Relaxed structures: NaCoO2

A uniaxial stress strained NaCoO2 along [1-100]. Positive strain is tensile. Indices refer to the conventional cell of the ordered crystal (R-3m). The atoms and the rest of the lattice relaxed, so that the only stress is the imposed one.

NaCoO2 (R-3m), +2% uniaxial strain along [1-100], relaxed in PBEsol (VASP):
{"group": "C2/m", "cell": {"a": 5.107, "b": 2.876, "c": 5.367, "beta": 108.1}, "sites": [["Co", "2d", 0, 0.5, 0.5], ["Na", "2a", 0, 0, 0], ["O", "4i", 0.2287, 0, 0.6866]]}

NaCoO2 (R-3m), +2% uniaxial strain along [1-100], relaxed in WC (SIESTA):
{"group": "C2/m", "cell": {"a": 5.129, "b": 2.889, "c": 5.38, "beta": 108.16}, "sites": [["Co", "2d", 0, 0.5, 0.5], ["Na", "2a", 0, 0, 0], ["O", "4i", 0.2289, 0, 0.6872]]}

NaCoO2 (R-3m), +3% uniaxial strain along [1-100], relaxed in PBEsol (VASP):
{"group": "C2/m", "cell": {"a": 5.157, "b": 2.87, "c": 5.357, "beta": 108.17}, "sites": [["Co", "2d", 0, 0.5, 0.5], ["Na", "2a", 0, 0, 0], ["O", "4i", 0.2284, 0, 0.6863]]}

NaCoO2 (R-3m), +3% uniaxial strain along [1-100], relaxed in LDA (GPAW):
{"group": "C2/m", "cell": {"a": 5.112, "b": 2.845, "c": 5.269, "beta": 108.36}, "sites": [["Co", "2d", 0, 0.5, 0.5], ["Na", "2a", 0, 0, 0], ["O", "4i", 0.2292, 0, 0.6877]]}

NaCoO2 (R-3m), +3% uniaxial strain along [1-100], relaxed in WC (SIESTA):
{"group": "C2/m", "cell": {"a": 5.179, "b": 2.883, "c": 5.37, "beta": 108.25}, "sites": [["Co", "2d", 0, 0.5, 0.5], ["Na", "2a", 0, 0, 0], ["O", "4i", 0.2287, 0, 0.6868]]}

NaCoO2 (R-3m), +3% uniaxial strain along [1-100], other dimensions held, relaxed in PBEsol (VASP):
{"group": "C2/m", "cell": {"a": 5.157, "b": 2.89, "c": 5.407, "beta": 108.53}, "sites": [["Co", "2d", 0, 0.5, 0.5], ["Na", "2a", 0, 0, 0], ["O", "4i", 0.229, 0, 0.6849]]}

NaCoO2 (R-3m), +3% uniaxial strain along [1-100], other dimensions held, relaxed in WC (SIESTA):
{"group": "C2/m", "cell": {"a": 5.179, "b": 2.903, "c": 5.418, "beta": 108.58}, "sites": [["Co", "2d", 0, 0.5, 0.5], ["Na", "2a", 0, 0, 0], ["O", "4i", 0.2291, 0, 0.6856]]}
